K2SrV2O7 (I4/mmm)

The starting structure is that of K2SrTa2O7 (I4/mmm), with Ta replaced by V.

Method
VASP relaxed the atoms and the lattice in PBE+U, with PBE PAW potentials (O, K_sv, V_pv, Sr_sv), a 520 eV cutoff, Gaussian smearing of 0.05 eV, U = 3.25 eV on V d and 6×6×6 k-points along the computed cell's own vectors. r2SCAN was run once at that geometry, with no U, from the same starting spins. The spins are collinear and spin–orbit coupling is left out, so no moment has an orbital part. An atom's moment is the part within a sphere round it, so the atoms' moments needn't add up to the cell's.

Computing times, on virtual CPUs of a shared server
Method | k-points | Work | Runs | Total CPU time
PBE+U (VASP) | 6×6×6 | 1 cell of 12 atoms, relaxed | 6 | 2.6 h
r2SCAN (VASP) | 6×6×6 | 1 cell of 12 atoms, fixed geometry | 1 | 36 min
A total includes any relaxation, mostly from another method's geometry, and further runs for band edges, spin states, other properties or references, whose cells and meshes can differ.

A machine-learned potential finds that the relaxed structure, once disturbed, distorts and gains about 30 meV per atom or more. The PBE+U formation energy is against the pure elements, each relaxed by the same method but with no U on V. It includes the fitted corrections of Wang et al. (2021) that the Materials Project uses: −0.687 eV for each O and −1.700 eV for each V. In a test on known compounds, such values lay typically 0.05 eV per atom from measured enthalpies, and over 0.18 in one case of ten. It doesn't show whether the crystal is stable against other compounds.

Structure
The crystal is tetragonal, I4/mmm (No. 139), with a = 3.858 Å, c = 21.390 Å. These and the sites are of the conventional cell, and the computed one has 12 atoms.

Element | Site | Position | Spin moment in PBE+U (μB) | Spin moment in r2SCAN (μB)
O | 2b | 0, 0, 1/2 | 0.00 | 0.00
O | 4e | 0, 0, 0.3228 | 0.00 | 0.00
O | 8g | 0, 1/2, 0.0884 | 0.00 | 0.00
K | 4e | 0, 0, 0.1882 | 0.00 | 0.00
V | 4e | 0, 0, 0.4046 | 0.00 | 0.00
Sr | 2a | 0, 0, 0 | 0.00 | 0.00

Results
Net spin moment of the 12-atom cell: PBE+U gives 0.00 μB, r2SCAN gives 0.00 μB
Formation energy: PBE+U gives −2.504 eV/atom
Volume: PBE+U gives 13.27 Å³ per atom

In PBE+U the state given has no atom with a moment of 0.1 μB or more, and a gap at the computed k-points. Its spins started with sizes of 3 μB on V. The crystal was first relaxed from a start with parallel spins, and two other patterns of signs were then tried at that geometry. Both ended with much the same moments as the first. An order that wasn't tried may lie lower. The relaxation kept the symmetry of the atoms and their starting spins. Any distortions of under 0.02 Å were then averaged out.